Computed properties of Sc5Bi4Se (Immm)

This crystal was built from Sc5As4Se (Immm) by replacing As by Bi.

The geometry is from r2SCAN (VASP, 450 eV cutoff) under symmetry constraints. Values from PBEsol (VASP) and the machine-learned potential SevenNet-l3i5 follow a separate relaxation.

Computing times, on virtual CPUs of a shared Intel Xeon server
Method | k-points | One run
r2SCAN (VASP) | 8×8×8 | 3 min on 12 CPUs
PBEsol (VASP) | 8×8×8 | 2.5 min on 6 CPUs
MS0 (VASP) | 8×8×8 | 9.1 min on 8 CPUs
SCAN (VASP) | 8×8×8 | 15 min on 4 CPUs
SevenNet-l3i5 | n/a | under 1 s on 1 CPU
One run is the wall time to compute the 10-atom cell from scratch, at fixed geometry with those k-points, plus any analysis of its bands, orbitals and charges, which differs between methods.

The density of states is a broadened average over interpolated bands, and can be 20% or more from the value at the Fermi level itself.

The crystal is orthorhombic (Immm). Its primitive cell in JSON:
{"lattice_angstrom": [[-4.1597, 0.0, 0.0], [0.0, 5.932, 0.0], [2.0799, -2.966, -10.479]], "species": ["Sc", "Sc", "Sc", "Sc", "Sc", "Bi", "Bi", "Bi", "Bi", "Se"], "fractional": [[0.0, 0.0, 0.0], [0.7978, 0.7978, 0.5956], [0.2022, 0.2022, 0.4044], [0.5918, 0.5918, 0.1835], [0.4082, 0.4082, 0.8165], [0.4001, 0.9001, 0.8002], [0.5999, 0.0999, 0.1998], [0.1955, 0.6955, 0.391], [0.8045, 0.3045, 0.609], [0.0, 0.5, 0.0]]}

At 0 K, SevenNet-l3i5 finds it unstable, with imaginary vibration at the zone centre (down to 59i cm⁻¹).

Property | r2SCAN | PBEsol | SevenNet-l3i5
Formation energy (eV/atom) | −1.027 | −0.899 | −0.855
Volume per atom (Å³) | 25.86 | 24.90 | 25.74
Bulk modulus (GPa) | n/a | n/a | 61
Density of states at E_F (states/eV per atom) | 0.30 | 0.31 | n/a

It has no band gap in r2SCAN, and the states at the Fermi level are mainly Sc d.